Relaxed structures: SrCuSb

One point defect at a time was put into SrCuSb: Cu vacancy; Cu interstitial. The perfect cell has 24 atoms. Its lattice was held, and the atoms relaxed.

A neutral Cu vacancy in SrCuSb (P63/mmc), 24-atom cell, relaxed in PBEsol (VASP):
{"group": "P-6m2", "cell": {"a": 8.945, "c": 8.752}, "sites": [["Cu", "1a", 0, 0, 0], ["Cu", "3j", 0.0002, 0.5001, 0], ["Cu", "3k", 0.1686, 0.3372, 0.5], ["Sb", "1b", 0, 0, 0.5], ["Sb", "1e", "2/3", "1/3", 0], ["Sb", "3j", 0.1663, 0.3326, 0], ["Sb", "3k", 0.5014, 0.0029, 0.5], ["Sr", "2h", "1/3", "2/3", 0.2536], ["Sr", "6n", 0.3365, 0.1682, 0.253]]}

A neutral Cu interstitial in SrCuSb (P63/mmc), 24-atom cell, relaxed in PBEsol (VASP):
25
Lattice="0 0 -8.7521 4.4727 -7.7469 0 -4.4727 -7.7469 0" pbc="T T T"
Sb -2.189 -9.04 -6.654
Sb 2.24 -9.04 -6.654
Sb 0.025 -5.205 -6.654
Cu 0.025 -2.597 -6.704
Cu 0.025 -10.344 -6.566
Cu -2.211 -6.47 -6.566
Cu 2.261 -6.47 -6.566
Sb 0.025 -12.926 -6.489
Sr -2.026 -3.782 -4.457
Sr 2.078 -3.782 -4.457
Sr 0.025 -0.228 -4.457
Sr 0.025 -7.762 -4.411
Cu 0.027 -12.927 -3.902
Sb 0.026 -10.401 -2.3
Sb -2.259 -6.442 -2.3
Sb 2.311 -6.442 -2.3
Cu -2.195 -9.044 -2.209
Cu 2.246 -9.044 -2.209
Cu 0.026 -5.197 -2.209
Sb 0.026 -2.597 -2.129
Cu 0.026 -12.927 -1.605
Sr 0.025 -7.762 -0.086
Sr -2.214 -11.634 -0.004
Sr -4.447 -7.765 -0.004
Sr -2.208 -3.887 -0.004
